Relaxed structures from a DFT study of W on Zr's site in ZrO2 (Pca21)

They can include metastable forms and reference structures, such as a clean host or a free molecule. Learned potentials proposed many of the starting structures, and made any amorphous part.

A periodic cell (O64WZr31, charge -4), relaxed in r2SCAN:
96
Lattice="10.5722 0 0 5.2861 -10.1442 0 5.2861 0 -10.1948" pbc="T T T"
Zr 13.214 -6.491 -10.008
W 11.349 -8.721 -9.871
O 14.679 -9.992 -8.958
O 19.936 -9.935 -8.972
O 11.996 -0.183 -8.95
O 17.284 -5.265 -8.913
O 9.339 -4.862 -8.93
O 14.631 -4.877 -8.886
O 11.967 -5.221 -8.845
O 6.65 -0.318 -8.848
O 16.542 -7.966 -8.359
O 11.298 -2.876 -8.367
O 8.636 -2.195 -8.382
O 8.597 -7.202 -8.313
O 5.974 -2.916 -8.334
O 13.918 -2.187 -8.345
O 13.901 -7.16 -8.12
O 11.058 -8.167 -7.817
Zr 18.391 -8.975 -7.724
Zr 12.99 -8.936 -7.66
Zr 7.767 -3.87 -7.664
Zr 5.096 -1.154 -7.681
Zr 10.407 -1.193 -7.686
Zr 10.423 -6.267 -7.638
Zr 15.719 -6.233 -7.637
Zr 13.08 -3.91 -7.64
O 9.167 -9.959 -6.399
O 14.478 -9.995 -6.422
O 9.167 -4.888 -6.381
O 11.844 -0.23 -6.434
O 6.52 -5.274 -6.34
O 11.831 -5.296 -6.324
O 14.468 -4.859 -6.324
O 6.536 -0.244 -6.333
O 7.273 -7.992 -5.865
O 15.197 -7.247 -5.798
O 7.247 -2.912 -5.803
O 12.518 -2.91 -5.812
O 4.592 -2.206 -5.804
O 9.885 -2.218 -5.843
O 9.891 -7.199 -5.709
O 12.591 -8.005 -5.616
Zr 16.028 -8.995 -5.207
Zr 10.769 -8.936 -5.14
Zr 8.096 -6.271 -5.1
Zr 10.748 -3.909 -5.078
Zr 8.11 -1.19 -5.116
Zr 13.402 -1.205 -5.146
Zr 13.443 -6.256 -5.037
Zr 5.466 -3.909 -5.045
O 9.359 -9.976 -3.89
O 14.653 -9.96 -3.887
O 11.975 -0.243 -3.89
O 6.778 -5.25 -3.777
O 12.027 -5.263 -3.781
O 9.381 -4.912 -3.823
O 14.706 -4.931 -3.768
O 6.713 -0.205 -3.817
O 5.981 -7.965 -3.478
O 8.646 -7.286 -3.313
O 5.989 -2.867 -3.262
O 11.262 -2.894 -3.268
O 3.338 -2.202 -3.303
O 8.639 -2.229 -3.313
O 11.233 -7.978 -3.21
O 13.942 -7.257 -3.182
Zr 7.712 -8.987 -2.673
Zr 13.038 -8.971 -2.567
Zr 5.109 -1.169 -2.572
Zr 10.362 -6.261 -2.508
Zr 7.789 -3.898 -2.492
Zr 13.052 -3.878 -2.507
Zr 10.392 -1.151 -2.524
Zr 5.216 -6.409 -2.399
O 14.261 -10.122 -1.429
O 9.126 -9.879 -1.356
O 11.791 -5.288 -1.25
O 3.842 -4.893 -1.252
O 9.175 -4.856 -1.282
O 6.423 -0.174 -1.278
O 1.158 -0.103 -1.323
O 7.042 -7.709 -1.205
O 6.452 -5.157 -1.22
O 4.533 -2.161 -0.764
O 12.496 -7.974 -0.7
O 9.796 -7.263 -0.656
O 1.892 -2.845 -0.75
O 7.203 -2.83 -0.719
O 9.863 -2.206 -0.707
O 4.594 -7.283 -0.644
Zr 10.706 -8.957 -0.028
Zr 13.423 -6.288 -0.001
Zr 10.717 -3.913 -0.004
Zr 5.412 -3.834 -0.002
Zr 8.111 -1.14 -0.018
Zr 2.732 -1.01 -0.03

A periodic cell (O128WZr63, charge +2), relaxed in r2SCAN:
192
Lattice="0 10.1442 10.1948 0 10.1442 -10.1948 -10.5722 10.1442 0" pbc="T T T"
O -1.079 10.401 -8.992
O -9.151 20.144 -8.962
O -3.863 15.03 -8.904
O -6.505 15.399 -8.904
O -7.221 18.101 -8.364
O -1.951 13.043 -8.344
Zr -0.136 8.944 -7.641
Zr -2.82 11.362 -7.61
Zr -5.459 14.03 -7.629
Zr -8.088 16.384 -7.642
O -1.426 10.321 -6.406
O -4.071 15.03 -6.357
O -6.715 15.401 -6.355
O -9.344 20.102 -6.388
O -8.674 22.504 -5.9
O -0.703 7.957 -5.835
O -3.37 12.335 -5.814
O -6.006 13.022 -5.808
O -0.724 13.001 -5.849
O -8.642 17.409 -5.828
O -3.349 17.405 -5.812
O -5.99 18.095 -5.815
Zr -2.486 8.962 -5.104
Zr -5.138 11.32 -5.085
Zr -7.77 14.027 -5.098
Zr -2.483 14.033 -5.094
Zr -10.408 16.408 -5.105
Zr -5.125 16.395 -5.086
Zr -7.759 19.096 -5.095
Zr -10.41 21.463 -5.104
O -1.21 5.266 -3.817
O -3.866 9.948 -3.812
O -6.514 10.335 -3.8
O -1.22 10.322 -3.832
O -9.158 15.02 -3.814
O -3.862 15.018 -3.808
O -6.507 15.389 -3.809
O -1.221 15.397 -3.816
O -9.144 20.095 -3.827
O -3.857 20.101 -3.81
O -6.497 20.463 -3.813
O -9.146 25.165 -3.82
O -1.932 7.937 -3.285
O -4.587 12.326 -3.261
O -1.932 13.014 -3.279
O -9.856 17.394 -3.267
O -4.572 17.398 -3.263
O -7.212 18.085 -3.27
O -9.853 22.477 -3.297
O -7.211 23.149 -3.286
O -7.241 13.022 -3.249
O -1.937 18.105 -3.248
Zr -0.135 3.913 -2.606
Zr -0.165 8.95 -2.555
Zr -2.795 6.244 -2.529
Zr -5.449 8.947 -2.548
Zr -8.079 11.331 -2.546
Zr -2.808 11.322 -2.546
Zr -5.448 14.027 -2.54
Zr -0.161 14.018 -2.549
Zr -8.082 16.399 -2.543
Zr -2.807 16.387 -2.544
Zr -5.438 19.1 -2.544
Zr -8.087 21.459 -2.546
O -1.413 5.124 -1.257
O -4.082 9.948 -1.259
O -6.759 10.294 -1.258
O -1.429 10.309 -1.269
O -9.354 14.957 -1.251
O -4.075 15.025 -1.257
O -6.711 15.393 -1.257
O -1.428 15.396 -1.262
O -9.355 20.081 -1.262
O -4.034 20.097 -1.264
O -6.7 20.468 -1.261
O -9.356 25.177 -1.269
O -8.663 27.592 -0.763
O -3.337 7.235 -0.707
O -5.987 7.943 -0.712
O -0.723 7.903 -0.746
O -3.367 12.336 -0.722
O -6.053 12.983 -0.735
O -0.713 13.013 -0.724
O -8.631 17.373 -0.71
O -3.347 17.408 -0.715
O -5.99 18.093 -0.722
O -0.718 18.101 -0.731
O -8.64 22.472 -0.73
O -3.319 22.484 -0.718
O -5.986 23.159 -0.717
O -0.628 2.666 -0.62
O -8.701 12.234 -0.599
Zr -2.538 3.893 0.05
Zr -5.128 6.246 0.005
Zr -7.738 8.919 0.029
Zr -2.479 8.948 0.006
W -10.386 11.302 -0.004
Zr -5.121 11.318 0.008
Zr -7.756 14.038 0.02
Zr -2.481 14.027 0.009
Zr -10.403 16.382 0.007
Zr -5.125 16.399 0.007
Zr -7.76 19.092 0.007
Zr -2.475 19.092 -0.006
Zr -10.407 21.463 0.005
Zr -5.113 21.464 0.007
Zr -7.769 24.162 0.003
Zr -10.413 26.533 -0.01
O -1.214 5.245 1.285
O -3.849 9.954 1.289
O -6.488 10.321 1.294
O -1.208 10.318 1.286
O -9.152 15.004 1.296
O -3.856 15.035 1.292
O -6.509 15.38 1.277
O -1.214 15.417 1.287
O -9.133 20.096 1.296
O -3.801 20.13 1.291
O -6.479 20.463 1.287
O -9.149 25.176 1.277
O -9.928 12.28 1.672
O -4.576 7.257 1.833
O -1.927 7.95 1.834
O -4.578 12.335 1.824
O -7.24 13.02 1.835
O -1.931 13.028 1.835
O -9.864 17.397 1.821
O -4.564 17.416 1.821
O -7.21 18.086 1.83
O -1.924 18.151 1.826
O -9.862 22.475 1.833
O -4.578 22.493 1.822
O -7.225 23.167 1.837
O -9.845 27.564 1.805
Zr -8.062 11.313 2.543
Zr -2.799 16.413 2.548
Zr -0.168 3.887 2.554
Zr -2.802 6.267 2.563
Zr -5.427 8.955 2.561
Zr -0.153 8.956 2.562
Zr -2.797 11.326 2.552
Zr -5.439 14.029 2.561
Zr -0.161 14.029 2.551
Zr -8.093 16.398 2.555
Zr -5.439 19.1 2.562
Zr -8.089 21.468 2.562
O -1.418 5.244 3.823
O -4.064 9.96 3.838
O -6.712 10.332 3.833
O -1.422 10.335 3.842
O -9.364 15.027 3.83
O -4.064 15.035 3.835
O -6.713 15.398 3.832
O -1.427 15.403 3.833
O -4.077 20.109 3.839
O -6.717 20.466 3.841
O -9.352 25.174 3.829
O -9.359 20.098 3.86
O -0.715 7.951 4.386
O -3.349 12.338 4.381
O -5.999 13.017 4.374
O -0.7 13.03 4.399
O -8.641 17.404 4.371
O -3.353 17.413 4.367
O -5.995 18.096 4.384
O -8.641 22.469 4.394
Zr -2.482 8.965 5.101
Zr -5.12 11.327 5.107
Zr -7.769 14.025 5.09
Zr -2.482 14.033 5.1
Zr -10.413 16.393 5.094
Zr -5.122 16.399 5.108
Zr -7.77 19.094 5.108
Zr -10.412 21.473 5.117
O -1.219 10.325 6.402
O -3.848 15.024 6.391
O -6.501 15.391 6.38
O -9.139 20.083 6.439
O -4.554 12.334 6.932
O -9.863 17.4 6.913
O -4.564 17.393 6.94
O -7.209 18.081 6.919
O -1.901 13.024 6.955
O -9.85 22.476 6.953
Zr -0.18 8.925 7.637
Zr -2.802 11.335 7.645
Zr -5.45 14.026 7.649
Zr -8.088 16.386 7.635
O -4.079 15.02 8.943
O -6.721 15.396 8.933
O -1.355 10.4 8.985
O -9.474 20.192 9.001

A periodic cell (O128WZr63, atomic moments summing to 1.9 μB), relaxed in r2SCAN:
192
Lattice="0 10.1442 10.1948 0 10.1442 -10.1948 -10.5722 10.1442 0" pbc="T T T"
O -1.211 10.379 -8.933
O -3.861 15.029 -8.914
O -6.505 15.405 -8.915
O -9.181 20.104 -8.931
O -7.233 18.109 -8.366
O -1.947 13.048 -8.334
Zr -0.17 8.968 -7.66
Zr -2.806 11.331 -7.648
Zr -5.45 14.033 -7.648
Zr -8.097 16.401 -7.645
O -1.43 10.324 -6.371
O -4.072 15.03 -6.365
O -6.718 15.403 -6.364
O -9.358 20.104 -6.38
O -8.658 22.492 -5.867
O -0.71 7.953 -5.824
O -3.354 12.334 -5.813
O -5.997 13.025 -5.82
O -0.706 13.019 -5.833
O -8.64 17.405 -5.817
O -3.351 17.407 -5.82
O -5.994 18.097 -5.823
Zr -2.482 8.956 -5.099
Zr -5.127 11.328 -5.097
Zr -7.772 14.031 -5.096
Zr -2.481 14.032 -5.103
Zr -10.415 16.398 -5.09
Zr -5.123 16.398 -5.098
Zr -7.767 19.102 -5.103
Zr -10.412 21.468 -5.104
O -1.208 5.246 -3.804
O -3.859 9.955 -3.816
O -6.503 10.329 -3.818
O -1.216 10.327 -3.82
O -9.141 15.031 -3.811
O -3.855 15.029 -3.816
O -6.498 15.402 -3.816
O -1.215 15.403 -3.817
O -9.143 20.103 -3.825
O -3.855 20.107 -3.816
O -6.499 20.473 -3.821
O -9.145 25.174 -3.82
O -1.933 7.945 -3.273
O -4.579 12.334 -3.269
O -7.221 13.025 -3.27
O -1.932 13.022 -3.277
O -9.86 17.409 -3.27
O -4.575 17.408 -3.274
O -7.217 18.098 -3.276
O -1.933 18.106 -3.263
O -9.859 22.481 -3.284
O -7.221 23.164 -3.285
Zr -5.449 8.959 -2.552
Zr -0.163 8.958 -2.552
Zr -2.807 11.328 -2.553
Zr -0.162 14.032 -2.553
Zr -5.443 19.104 -2.553
Zr -8.09 21.472 -2.554
Zr -0.154 3.859 -2.523
Zr -2.798 6.244 -2.543
Zr -8.107 11.336 -2.544
Zr -5.45 14.033 -2.549
Zr -8.088 16.401 -2.55
Zr -2.804 16.404 -2.546
O -1.421 5.229 -1.255
O -4.073 9.957 -1.269
O -6.719 10.326 -1.269
O -1.43 10.328 -1.27
O -9.356 15.033 -1.263
O -4.075 15.031 -1.266
O -6.717 15.398 -1.267
O -1.428 15.402 -1.266
O -9.357 20.102 -1.272
O -4.053 20.097 -1.272
O -6.708 20.475 -1.272
O -9.359 25.175 -1.27
O -0.709 2.824 -0.69
O -3.349 7.257 -0.722
O -0.713 7.948 -0.727
O -5.996 7.951 -0.721
O -8.682 12.334 -0.737
O -3.36 12.338 -0.727
O -6.018 13.014 -0.728
O -0.713 13.024 -0.727
O -8.638 17.409 -0.723
O -3.351 17.413 -0.719
O -5.994 18.099 -0.726
O -0.711 18.098 -0.724
O -8.641 22.479 -0.729
O -3.36 22.473 -0.72
O -6 23.165 -0.726
O -8.64 27.556 -0.731
Zr -2.466 3.861 0.011
Zr -5.122 6.249 -0.004
Zr -7.762 8.955 -0.004
Zr -2.485 8.958 -0.003
W -10.364 11.299 0.027
Zr -5.129 11.327 -0.006
Zr -7.782 14.026 -0.001
Zr -2.484 14.033 -0.002
Zr -10.41 16.4 0.001
Zr -5.125 16.402 0
Zr -7.766 19.105 -0.003
Zr -2.465 19.12 -0.007
Zr -10.413 21.472 -0.004
Zr -5.121 21.468 -0.003
Zr -7.769 24.176 -0.003
Zr -10.41 26.547 -0.002
O -1.206 5.26 1.29
O -3.866 9.957 1.279
O -6.513 10.333 1.278
O -1.219 10.33 1.278
O -9.144 15.032 1.282
O -3.858 15.032 1.283
O -6.504 15.398 1.279
O -1.218 15.409 1.282
O -9.147 20.102 1.279
O -3.857 20.099 1.28
O -6.501 20.474 1.28
O -9.147 25.176 1.281
O -9.867 12.334 1.717
O -4.581 7.262 1.826
O -1.937 7.953 1.824
O -4.584 12.335 1.821
O -7.23 13.021 1.825
O -1.938 13.026 1.822
O -9.863 17.411 1.826
O -4.58 17.404 1.831
O -7.22 18.097 1.823
O -1.937 18.118 1.823
O -9.866 22.48 1.822
O -4.58 22.479 1.824
O -7.222 23.17 1.822
O -9.867 27.554 1.824
Zr -0.16 3.884 2.539
Zr -2.805 6.253 2.546
Zr -5.448 8.96 2.548
Zr -0.165 8.96 2.549
Zr -8.09 11.321 2.534
Zr -2.809 11.329 2.545
Zr -5.45 14.034 2.547
Zr -0.164 14.033 2.546
Zr -8.091 16.401 2.548
Zr -2.805 16.405 2.547
Zr -5.446 19.105 2.548
Zr -8.091 21.473 2.544
O -1.424 5.257 3.827
O -4.075 9.96 3.83
O -6.719 10.333 3.822
O -1.433 10.332 3.828
O -9.362 15.032 3.827
O -4.073 15.032 3.828
O -6.716 15.402 3.829
O -1.43 15.405 3.833
O -9.357 20.1 3.832
O -4.072 20.102 3.83
O -6.715 20.473 3.828
O -9.362 25.175 3.832
O -0.711 7.955 4.375
O -3.354 12.339 4.37
O -6.001 13.024 4.371
O -0.714 13.022 4.365
O -8.638 17.407 4.376
O -3.353 17.407 4.371
O -5.996 18.097 4.376
O -8.638 22.479 4.364
Zr -2.482 8.962 5.099
Zr -5.123 11.332 5.097
Zr -7.772 14.032 5.088
Zr -2.478 14.033 5.097
Zr -10.412 16.402 5.097
Zr -5.123 16.401 5.1
Zr -7.767 19.104 5.099
Zr -10.411 21.472 5.091
O -1.212 10.331 6.38
O -3.855 15.028 6.379
O -6.502 15.399 6.375
O -9.147 20.097 6.394
O -4.572 12.337 6.923
O -1.931 13.02 6.923
O -9.865 17.411 6.925
O -4.574 17.402 6.927
O -7.22 18.096 6.923
O -9.855 22.489 6.888
Zr -5.446 14.03 7.644
Zr -8.093 16.399 7.641
Zr -0.161 8.97 7.655
Zr -2.79 11.329 7.654
O -1.381 10.363 8.944
O -4.07 15.025 8.925
O -6.715 15.401 8.925
O -9.364 20.119 8.96

A periodic cell (O128WZr63, charge -2, atomic moments summing to 1.9 μB), relaxed in r2SCAN:
192
Lattice="0 10.1442 10.1948 0 10.1442 -10.1948 -10.5722 10.1442 0" pbc="T T T"
O -1.165 10.383 -8.986
O -3.867 15.033 -8.933
O -6.5 15.41 -8.926
O -9.188 19.977 -8.877
O -7.216 18.098 -8.381
O -1.982 13.097 -8.301
Zr -0.183 8.987 -7.677
Zr -2.763 11.329 -7.69
Zr -5.439 14.038 -7.669
Zr -8.096 16.422 -7.645
O -1.415 10.341 -6.385
O -4.074 15.034 -6.375
O -6.714 15.403 -6.374
O -9.343 20.091 -6.357
O -0.71 7.954 -5.802
O -3.33 12.328 -5.813
O -5.979 13.028 -5.85
O -8.629 17.4 -5.807
O -3.359 17.413 -5.839
O -5.999 18.099 -5.836
O -0.709 13.09 -5.709
O -8.608 22.477 -5.727
Zr -2.467 8.967 -5.109
Zr -5.109 11.338 -5.124
Zr -7.766 14.034 -5.109
Zr -2.495 14.036 -5.084
Zr -10.409 16.396 -5.074
Zr -5.128 16.407 -5.108
Zr -7.772 19.128 -5.128
Zr -10.39 21.495 -5.126
O -6.49 10.318 -3.862
O -1.177 5.225 -3.788
O -3.855 9.96 -3.832
O -1.219 10.348 -3.837
O -9.108 15.031 -3.8
O -3.866 15.042 -3.813
O -6.491 15.407 -3.821
O -1.216 15.409 -3.808
O -9.154 20.107 -3.824
O -3.872 20.09 -3.838
O -6.516 20.494 -3.837
O -9.141 25.186 -3.8
O -1.934 7.954 -3.276
O -4.577 12.338 -3.277
O -7.18 13.006 -3.338
O -9.864 17.414 -3.265
O -4.583 17.416 -3.282
O -7.232 18.109 -3.281
O -1.92 18.075 -3.334
O -1.96 13.053 -3.228
O -9.887 22.472 -3.239
O -7.235 23.199 -3.242
Zr -5.443 8.962 -2.573
Zr -0.162 8.973 -2.571
Zr -8.109 11.317 -2.637
Zr -2.807 11.333 -2.564
Zr -0.165 14.043 -2.55
Zr -2.803 16.421 -2.554
Zr -5.468 19.113 -2.568
Zr -8.102 21.485 -2.565
Zr -0.101 3.789 -2.456
Zr -2.777 6.237 -2.546
Zr -5.463 14.036 -2.549
Zr -8.085 16.402 -2.539
O -1.579 20.322 -1.411
O -1.427 5.235 -1.254
O -4.066 9.956 -1.285
O -1.429 10.339 -1.287
O -6.707 10.371 -1.314
O -4.078 15.028 -1.267
O -9.363 15.095 -1.252
O -6.724 15.386 -1.268
O -1.433 15.411 -1.266
O -9.369 20.111 -1.282
O -4.148 20.122 -1.275
O -6.743 20.483 -1.281
O -9.359 25.187 -1.26
O -8.704 12.515 -1.05
O -3.346 7.265 -0.733
O -5.996 7.972 -0.745
O -0.714 7.957 -0.737
O -3.352 12.336 -0.723
O -6.01 13.024 -0.696
O -0.707 13.041 -0.714
O -8.645 17.429 -0.716
O -3.361 17.421 -0.744
O -6.01 18.092 -0.736
O -0.705 18.083 -0.727
O -8.635 22.486 -0.719
O -3.344 22.468 -0.724
O -5.99 23.188 -0.73
O -8.639 27.579 -0.724
O -0.629 2.874 -0.611
Zr -2.437 3.845 0.009
Zr -5.123 6.262 -0.018
Zr -7.767 9.025 -0.027
Zr -2.482 8.966 -0.021
Zr -5.123 11.325 -0.018
Zr -7.792 13.974 0.048
Zr -2.485 14.042 -0.011
Zr -10.422 16.404 -0.001
Zr -5.131 16.402 -0.014
Zr -7.771 19.11 -0.012
Zr -2.473 19.137 -0.02
Zr -10.411 21.483 -0.018
Zr -5.134 21.487 -0.01
Zr -7.766 24.193 -0.013
Zr -10.405 26.563 0.009
W -9.956 11.478 0.258
O -6.491 10.326 1.246
O -1.233 5.295 1.29
O -3.856 9.967 1.263
O -1.218 10.339 1.252
O -9.176 15.005 1.308
O -3.859 15.04 1.277
O -6.506 15.437 1.282
O -1.223 15.411 1.283
O -9.148 20.11 1.257
O -3.85 20.111 1.266
O -6.494 20.472 1.262
O -9.136 25.167 1.287
O -4.573 7.27 1.806
O -1.937 7.962 1.807
O -4.592 12.339 1.831
O -1.94 13.034 1.811
O -9.854 17.409 1.821
O -4.572 17.412 1.817
O -7.224 18.112 1.837
O -1.934 18.113 1.831
O -9.868 22.481 1.818
O -4.573 22.476 1.822
O -7.209 23.168 1.798
O -7.228 13.108 1.907
O -9.884 27.519 1.856
O -10.029 12.259 2.193
Zr -2.816 6.256 2.527
Zr -5.455 8.971 2.533
Zr -0.165 8.961 2.516
Zr -2.81 11.339 2.532
Zr -8.14 11.364 2.505
Zr -0.161 14.043 2.54
Zr -8.09 16.398 2.545
Zr -2.798 16.408 2.548
Zr -5.433 19.112 2.532
Zr -8.082 21.477 2.519
Zr -0.199 3.938 2.604
Zr -5.442 14.055 2.554
O -1.44 5.282 3.844
O -4.061 9.963 3.807
O -6.687 10.333 3.799
O -1.424 10.324 3.784
O -4.056 15.04 3.833
O -6.701 15.428 3.833
O -1.425 15.406 3.841
O -9.339 20.09 3.789
O -4.051 20.107 3.809
O -6.697 20.484 3.799
O -9.365 25.168 3.842
O -9.353 15.049 3.856
O -0.699 7.958 4.34
O -0.72 13.012 4.331
O -8.62 22.478 4.325
O -3.339 12.334 4.377
O -5.972 13.057 4.4
O -8.628 17.408 4.379
O -3.349 17.418 4.366
O -5.976 18.107 4.367
Zr -10.411 21.459 5.032
Zr -2.476 8.961 5.074
Zr -5.131 11.33 5.071
Zr -7.758 14.047 5.109
Zr -2.452 14.026 5.119
Zr -10.413 16.428 5.125
Zr -5.111 16.406 5.097
Zr -7.753 19.106 5.063
O -1.214 10.34 6.317
O -9.157 20.078 6.338
O -3.839 15.036 6.373
O -6.488 15.417 6.38
O -9.858 22.485 6.777
O -4.597 12.342 6.908
O -9.869 17.421 6.937
O -4.566 17.407 6.921
O -7.216 18.105 6.905
O -1.92 13.02 6.955
Zr -2.815 11.311 7.629
Zr -5.44 14.04 7.637
Zr -0.173 9.018 7.672
Zr -8.1 16.426 7.654
O -4.069 15.037 8.912
O -6.713 15.42 8.923
O -9.358 20.18 8.922

A periodic cell (O128WZr63, charge -4), relaxed in r2SCAN:
192
Lattice="0 10.1442 10.1948 0 10.1442 -10.1948 -10.5722 10.1442 0" pbc="T T T"
O -1.308 10.472 -8.967
O -9.211 20.162 -8.959
O -3.886 15.028 -8.937
O -6.52 15.432 -8.925
O -7.239 18.135 -8.34
O -2.068 13.127 -8.214
Zr -0.169 9.098 -7.734
Zr -2.823 11.326 -7.672
Zr -5.455 14.05 -7.672
Zr -8.107 16.44 -7.645
O -10.078 22.098 -7.615
O -1.416 10.34 -6.387
O -4.069 15.026 -6.38
O -6.717 15.396 -6.382
O -9.275 19.978 -6.354
O -0.7 7.969 -5.829
O -3.339 12.316 -5.756
O -5.989 13.032 -5.844
O -8.601 17.362 -5.774
O -3.352 17.398 -5.834
O -5.984 18.082 -5.826
O -0.684 13.106 -5.639
O -8.511 22.385 -5.587
Zr -10.368 21.49 -5.176
Zr -2.454 8.979 -5.114
Zr -5.126 11.348 -5.093
Zr -7.775 14.029 -5.099
Zr -2.474 14.047 -5.103
Zr -10.41 16.43 -5.093
Zr -5.123 16.383 -5.1
Zr -7.749 19.098 -5.101
O -6.502 10.302 -3.851
O -1.209 10.356 -3.852
O -1.198 5.248 -3.817
O -3.857 9.956 -3.828
O -9.127 15.03 -3.798
O -3.87 15.036 -3.814
O -6.506 15.388 -3.832
O -1.221 15.413 -3.818
O -9.154 20.092 -3.825
O -3.857 20.096 -3.827
O -6.505 20.477 -3.815
O -9.143 25.171 -3.806
O -1.936 7.959 -3.281
O -7.206 12.998 -3.321
O -9.873 17.411 -3.265
O -4.592 17.411 -3.28
O -1.938 18.067 -3.325
O -4.607 12.32 -3.227
O -1.978 13.071 -3.205
O -7.23 18.092 -3.246
O -9.902 22.455 -3.219
O -7.232 23.213 -3.199
Zr -5.452 8.969 -2.557
Zr -0.16 8.976 -2.58
Zr -8.159 11.289 -2.595
Zr -2.813 11.342 -2.57
Zr -0.171 14.036 -2.563
Zr -8.112 21.488 -2.582
Zr -0.122 3.83 -2.539
Zr -2.783 6.242 -2.546
Zr -5.525 14.029 -2.498
Zr -8.081 16.368 -2.507
Zr -2.813 16.412 -2.549
Zr -5.46 19.102 -2.544
O -1.551 20.32 -1.406
O -1.429 5.238 -1.272
O -4.053 9.95 -1.282
O -1.429 10.346 -1.293
O -6.675 10.371 -1.296
O -4.072 15.006 -1.258
O -1.43 15.417 -1.269
O -6.672 15.456 -1.286
O -9.366 20.113 -1.288
O -4.129 20.13 -1.277
O -6.744 20.493 -1.281
O -9.365 25.168 -1.264
O -9.391 15.043 -1.24
O -8.788 12.34 -0.991
O -0.713 2.81 -0.786
O -3.35 7.264 -0.731
O -6.002 7.97 -0.734
O -0.717 7.966 -0.734
O -3.366 12.335 -0.707
O -6.088 13.01 -0.655
O -0.716 13.048 -0.708
O -8.649 17.43 -0.726
O -3.372 17.423 -0.738
O -5.997 18.125 -0.697
O -0.704 18.088 -0.709
O -8.636 22.485 -0.713
O -3.349 22.469 -0.694
O -5.989 23.2 -0.703
O -8.598 27.5 -0.665
Zr -2.421 3.858 0.021
Zr -5.128 6.264 -0.018
Zr -7.808 9.031 -0.039
Zr -2.481 8.967 -0.024
Zr -5.144 11.331 -0.026
Zr -2.491 14.051 -0.016
Zr -10.417 16.398 0.005
Zr -5.162 16.374 -0.014
Zr -7.779 19.114 -0.016
Zr -2.482 19.153 -0.023
Zr -10.416 21.486 -0.03
Zr -5.146 21.483 -0.014
Zr -7.777 24.202 -0.017
Zr -10.398 26.572 0.009
Zr -7.98 13.788 0.251
W -10.111 11.923 0.521
O -1.232 10.347 1.248
O -9.162 20.126 1.242
O -1.247 5.288 1.255
O -3.868 9.966 1.266
O -6.509 10.341 1.26
O -9.17 15.146 1.341
O -3.854 15.056 1.281
O -6.504 15.429 1.314
O -1.222 15.426 1.279
O -3.911 20.091 1.264
O -6.528 20.497 1.263
O -9.15 25.185 1.291
O -4.582 7.265 1.81
O -1.95 7.961 1.812
O -4.617 12.342 1.844
O -1.955 13.046 1.818
O -4.579 17.413 1.844
O -9.852 17.455 1.82
O -7.227 18.133 1.834
O -1.921 18.152 1.822
O -9.881 22.49 1.808
O -4.617 22.465 1.837
O -7.232 23.193 1.806
O -9.871 27.594 1.842
O -7.259 13.152 2.141
Zr -0.132 3.796 2.515
Zr -2.797 6.232 2.525
Zr -5.451 8.968 2.532
Zr -0.175 8.965 2.515
Zr -2.822 11.341 2.528
Zr -0.166 14.053 2.539
Zr -2.791 16.446 2.537
Zr -5.449 19.124 2.523
Zr -8.093 21.482 2.51
Zr -8.092 11.331 2.595
Zr -5.426 14.078 2.574
Zr -8.066 16.412 2.561
O -1.412 5.287 3.819
O -4.045 9.954 3.814
O -6.636 10.323 3.835
O -1.43 10.332 3.785
O -9.297 14.995 3.85
O -4.038 15.057 3.835
O -1.426 15.423 3.824
O -9.342 20.097 3.763
O -4.068 20.114 3.82
O -6.711 20.492 3.806
O -9.373 25.178 3.835
O -6.663 15.455 3.859
O -0.726 13.029 4.326
O -8.635 22.49 4.305
O -0.692 7.959 4.354
O -3.337 12.334 4.371
O -8.636 17.402 4.39
O -3.345 17.427 4.374
O -5.981 18.117 4.369
O -5.917 13.088 4.478
Zr -10.415 21.458 5.025
Zr -2.469 8.949 5.081
Zr -5.111 11.327 5.096
Zr -7.737 14.045 5.104
Zr -2.461 14.043 5.093
Zr -10.407 16.38 5.086
Zr -5.113 16.419 5.103
Zr -7.762 19.112 5.07
O -1.217 10.345 6.318
O -9.183 20.095 6.278
O -3.848 15.038 6.374
O -6.496 15.417 6.387
O -9.864 22.501 6.752
O -4.593 12.326 6.947
O -1.939 13.029 6.91
O -9.876 17.394 6.942
O -4.573 17.406 6.936
O -7.221 18.095 6.904
Zr -2.79 11.321 7.644
Zr -5.438 14.038 7.645
Zr -0.164 9 7.666
Zr -8.109 16.422 7.653
O -9.194 19.909 8.778
O -4.058 15.031 8.921
O -6.705 15.413 8.919
